ZrTiW (Imma)

The starting structure is a calculated one from the Alexandria database (agm003600341).

Method
r2SCAN: meta-GGA DFT (our DFT code), gave the structure
PBEsol: plane-wave DFT (our DFT code), relaxed for itself

Computing times, on virtual CPUs of a shared AMD EPYC server
Method | k-points | One run
r2SCAN (our DFT code) | 10×10×10 | 99 s on 1 CPU
PBEsol (our DFT code) | 10×10×10 | 64 s on 1 CPU
SCAN (VASP) | 10×10×10 | not given
HSE06 (our DFT code) | 8×8×8 | 56 s on 8 CPUs
HISS (our DFT code) | 8×8×8 | 60 s on 8 CPUs
PBEsol+DMFT (w2dynamics) | 8×8×8 | not given
One run is the wall time to compute the 6-atom cell from scratch, at fixed geometry with those k-points, plus any analysis of its bands, orbitals and charges, which differs between methods. DMFT's k-points and times are for primitive cells, which can have fewer atoms, and one run covers its bands and all the iterations of its loop.

The plasma energy is the unscreened one, from the bands' slopes on the Fermi surface, which was sampled on a fine grid of its own, and not on the k-mesh. It is not the plasmon's energy, which is shifted by transitions between bands. Among metals that have been measured, Drude fits to optical data mostly come within 10% of such values for simple and noble metals. They are up to about 40% lower for transition metals and their compounds, and lower still for strongly correlated ones. The mean over directions is a root mean square. Spin-orbit coupling can matter with W: in tests on metals with 5d elements, it lowered the plasma energy by 5% typically and 17% at most. The resistivity is only the part that phonons cause in a perfect, ordered crystal, by the Boltzmann equation with harmonic phonons and no thermal expansion. In tests, half of 74 compounds measured 1.1 to 2 times r2SCAN's value, or 1.2 to 2.1 times PBEsol's, in part from their defects. A quarter measured more, carbides often several times as much, and a few about a third less than was computed. Spin-orbit coupling is left out, and can matter with W: in tests with Ta, W, Re, Ir and Pt, leaving it out put the resistivity 4 to 36% low. With a mean free path under about 3 nm a real metal's resistivity begins to saturate. That is left out, and may be why PBEsol puts titanium's and vanadium's about 25% high. Vanadium's is 60% high in r2SCAN, which makes its coupling too strong. The mean over directions is the inverse of the mean conductivity, and is near a polycrystal's value.

Structure
{"space_group": "Imma (No. 74)", "abc_angstrom": [5.21, 5.671, 7.559], "angles": [90, 90, 90], "sites": [["Ti", "4a", 0, 0, 0], ["Zr", "4e", 0, 0.25, 0.3766], ["W", "4d", 0.25, 0.25, 0.75]]}

Properties
Method | Formation energy (eV/atom) | Volume per atom (Å³) | Resistivity from phonons at 300 K (mean over directions), in μΩ cm | Drude plasma energy (mean over directions), in eV
r2SCAN | 0.009 | 18.61 | 69.7 | 3.41
PBEsol | −0.022 | 18.07 | 57.4 | 3.58

It has no band gap in r2SCAN, and the states at the Fermi level are mainly Zr d and Ti d. It has none in HSE06 or HISS either. Dynamical mean-field theory (PBEsol+DMFT in w2dynamics; U = 3.7 eV and J = 0.57 eV on Ti d) describes the paramagnet at 600 K. Such results depend on U and J. The paramagnet is a Fermi liquid. It has a mass enhancement of 1.1 and no large unscreened d moment.

Stability
At 0 K, r2SCAN finds no imaginary vibration in a supercell of 48 atoms.